Crystal record: LiFeN (P63mc)

The starting structure is that of NaFeN (P6_3mc), with Na replaced by Li.

We optimised the atoms and lattice with plane-wave PBEsol in VASP, keeping the symmetry. We then ran the hybrid HSE06 (VASP) and MS2 (GPAW) on the result. For comparison we relaxed it with the machine-learned potential PET-OMat-S.

Computing times, on virtual CPUs of a shared server
Method | k-points | One run
PBEsol (VASP) | 10×10×3 | not given
MS2 (GPAW) | 10×10×3 | 87 s on 2 CPUs
HSE06 (VASP) | 6×6×2 | not given
PET-OMat-S | n/a | under 1 s on 1 CPU
One run is the wall time to compute the 6-atom cell from scratch, at fixed geometry with those k-points, plus any analysis of its bands, orbitals and charges, which differs between methods.

The HSE06 k-mesh misses a band edge, which was reached by a step of 0.14 eV along the PBEsol bands. The properties listed below are for a state with no moment on Fe.

Property | Method and value
Band gap (eV) | PBEsol gives 0.13, HSE06 gives 0.93, MS2 gives 0.56
Formation energy (eV/atom) | PBEsol gives −0.403, PET-OMat-S gives −0.314
Volume per atom (Å³) | PBEsol gives 10.46, PET-OMat-S gives 10.72
Bulk modulus (GPa) | PBEsol gives 108, PET-OMat-S gives 75
Shear modulus (GPa) | PBEsol gives 47, PET-OMat-S gives 34
Debye temperature from elasticity (K) | PBEsol gives 515, PET-OMat-S gives 440
Highest TO phonon at Γ (cm⁻¹) | PBEsol gives 750, PET-OMat-S gives 649

At 0 K, PBEsol finds no imaginary vibration at the zone centre.

data_LiFeN
_symmetry_space_group_name_H-M 'P63mc'
_symmetry_Int_Tables_number 186
_cell_length_a 2.934
_cell_length_b 2.934
_cell_length_c 8.417
_cell_angle_alpha 90
_cell_angle_beta 90
_cell_angle_gamma 120
loop_
_atom_site_label
_atom_site_fract_x
_atom_site_fract_y
_atom_site_fract_z
Li1 0.3333 0.6667 0.2484
N1 0.6667 0.3333 0.0763
Fe1 0 0 0.0199